Computed properties of Rb2CuSbCl6 (P-3m1)

This crystal was derived from Rb2CuBiCl6 (P-3m1; itself made from RbNiBr3 by substitution) by replacing Bi by Sb.

The geometry is from PBEsol (GPAW, 550 eV cutoff) under symmetry constraints. Values from the machine-learned potential PET-OMat-S follow a separate relaxation.

Computing times, on virtual CPUs of a shared server
Method | k-points | One run
PBEsol (GPAW) | 5×5×5 | 3.3 min on 2 CPUs
PET-OMat-S | n/a | under 1 s on 1 CPU
One run is the wall time to compute the 10-atom cell from scratch, at fixed geometry with those k-points, plus any analysis of its bands, orbitals and charges, which differs between methods.

A machine-learned potential finds that this structure, once disturbed, distorts and gains at least 43 meV per atom.

Method | Band gap (eV) | Formation energy (eV/atom) | Volume per atom (Å³) | Harmonic-mean electron mass (m_e)
PBEsol | 1.81 | −1.264 | 26.99 | 0.609
PET-OMat-S | n/a | −1.368 | 29.54 | n/a

In PBEsol the gap is direct; the valence edge is mainly Cu d; the conduction edge is mainly Sb p and Cl p.

At 0 K, PET-OMat-S finds it unstable, with imaginary vibration at the zone centre (down to 59i cm⁻¹).

The crystal is trigonal (P-3m1). Its primitive cell in extended XYZ format, in Å:
10
Lattice="7.1695 0 0 -3.5847 6.209 0 0 0 6.0631" pbc="T T T"
Cl 1.764 5.158 1.442
Cl 5.349 1.051 4.621
Cl -1.764 5.158 1.442
Cl 1.82 1.051 4.621
Cl 3.585 4.107 4.621
Cl 0 2.102 1.442
Cu 0 0 0
Rb 3.585 2.07 1.473
Rb 0 4.139 4.59
Sb 0 0 3.032

Cu has 6 Cl at 2.55 and 2 Sb at 3.03 Å.